Relaxed structures: Mg3Sb2

In Mg3Sb2, every Sb atom was replaced by P, As or Bi. Each began in the structure of Mg3Sb2, and the atoms and the lattice relaxed within its symmetry.

Mg3Sb2 (P-3m1), relaxed in r2SCAN+D3(BJ) (VASP):
{"group": "P-3m1", "cell": {"a": 4.536, "c": 7.181}, "sites": [["Mg", "1a", 0, 0, 0], ["Mg", "2d", "1/3", "2/3", 0.3668], ["Sb", "2d", "1/3", "2/3", 0.7728]]}

Mg3P2 (P-3m1), relaxed in r2SCAN+D3(BJ) (VASP):
{"group": "P-3m1", "cell": {"a": 4.112, "c": 6.468}, "sites": [["Mg", "1a", 0, 0, 0], ["Mg", "2d", "1/3", "2/3", 0.3552], ["P", "2d", "1/3", "2/3", 0.7657]]}
